Relaxed structures: Nb5Ru

In Nb5Ru, a fraction x of the Nb atoms was replaced by V. Every composition used one cell of 6 atoms with 5 of these sites, and the atoms and the lattice relaxed.

Nb4VRu (Cmmm), relaxed in PBEsol (GPAW):
{"group": "Cmmm", "cell": {"a": 4.516, "b": 13.397, "c": 3.167}, "sites": [["Nb", "4i", 0, 0.339, 0], ["Nb", "4j", 0, 0.1609, 0.5], ["Ru", "2c", 0, 0.5, 0.5], ["V", "2a", 0, 0, 0]]}

Nb2V3Ru (Cmmm), relaxed in PBEsol (GPAW):
{"group": "Cmmm", "cell": {"a": 4.367, "b": 13.031, "c": 3.052}, "sites": [["Nb", "4j", 0, 0.1647, 0.5], ["Ru", "2c", 0, 0.5, 0.5], ["V", "2a", 0, 0, 0], ["V", "4i", 0, 0.3385, 0]]}

NbV4Ru (Amm2), relaxed in PBEsol (GPAW):
{"group": "Amm2", "cell": {"a": 3.001, "b": 4.302, "c": 12.772}, "sites": [["Nb", "2b", 0.5, 0, 0.1667], ["Ru", "2b", 0.5, 0, 0.498], ["V", "2a", 0, 0, 0.3383], ["V", "2a", 0, 0, 0.6668], ["V", "2a", 0, 0, 0.9946], ["V", "2b", 0.5, 0, 0.8357]]}

V5Ru (Cmmm), relaxed in r2SCAN (VASP):
{"group": "Cmmm", "cell": {"a": 4.264, "b": 12.53, "c": 2.967}, "sites": [["Ru", "2c", 0, 0.5, 0.5], ["V", "2a", 0, 0, 0], ["V", "4i", 0, 0.3328, 0], ["V", "4j", 0, 0.1674, 0.5]]}

V5Ru (Cmmm), relaxed in PBEsol (GPAW):
{"group": "Cmmm", "cell": {"a": 4.226, "b": 12.506, "c": 2.949}, "sites": [["Ru", "2c", 0, 0.5, 0.5], ["V", "2a", 0, 0, 0], ["V", "4i", 0, 0.3327, 0], ["V", "4j", 0, 0.167, 0.5]]}
